ZrScAg8 (P4/m)

ZrScAg8 was built from ZrAg4 (I4/m) by replacing 50% of the Zr by Sc in an ordered pattern.

Our DFT code relaxed the cell in r2SCAN, with our DFT code's soft PAW datasets, plane waves to 500 eV, Gaussian smearing of 0.1 eV. A copy was also relaxed with the hybrid HSE06 (our DFT code), PBEsol (our DFT code) and the machine-learned potential PET-OMat-S.

Computing times, on virtual CPUs of a shared AMD EPYC server
Method | k-points | One run
r2SCAN (our DFT code) | 8×5×5 | 59 s on 1 CPU
r2SCAN (VASP) | 8×5×5 | not given
PBEsol (our DFT code) | 8×5×5 | 32 s on 1 CPU
MS0 (VASP) | 8×5×5 | not given
r2SCAN+SOC (our DFT code) | 8×5×5 | 63 s on 4 CPUs
HSE06 (our DFT code) | 8×5×5 | 58 s on 8 CPUs
HISS (our DFT code) | 8×5×5 | 55 s on 8 CPUs
PET-OMat-S | n/a | under 1 s on 1 CPU
One run is the wall time to compute the 10-atom cell from scratch, at fixed geometry with those k-points, plus any analysis of its bands, orbitals and charges, which differs between methods.

HSE06 tends to make a metal's bands too wide and its moments too large, so a GGA is often nearer to measurement. The density of states is a broadened average over interpolated bands, and can be 20% or more from the value at the Fermi level itself.

Formation energy (eV/atom): r2SCAN gives −0.119, HSE06 gives −0.113, PBEsol gives −0.169, PET-OMat-S gives −0.130
Volume per atom (Å³): r2SCAN gives 17.82, HSE06 gives 18.08, PBEsol gives 17.26, PET-OMat-S gives 18.28
Bulk modulus (GPa): PBEsol gives 121, PET-OMat-S gives 99
Density of states within 0.4 eV of E_F (states/eV per atom): r2SCAN gives 0.27, HSE06 gives 0.22, PBEsol gives 0.27
Shear modulus (GPa): PBEsol gives 46, PET-OMat-S gives 34
Debye temperature from elasticity (K): PBEsol gives 281, PET-OMat-S gives 247

It has no band gap in r2SCAN. It has none in HSE06 or HISS either.

At 0 K, r2SCAN finds no imaginary vibration at the zone centre. Its r2SCAN energy of mixing from ZrAg4 and ScAg4 in the I4/m structure is −9 meV/atom.

The crystal is tetragonal, P4/m (No. 83), with a = 6.624 Å, c = 4.061 Å. Its sites are Sc 1a (0, 0, 0); Zr 1d (1/2, 1/2, 1/2); Ag 4j (0.398, 0.199, 0), 4k (0.100, 0.300, 1/2).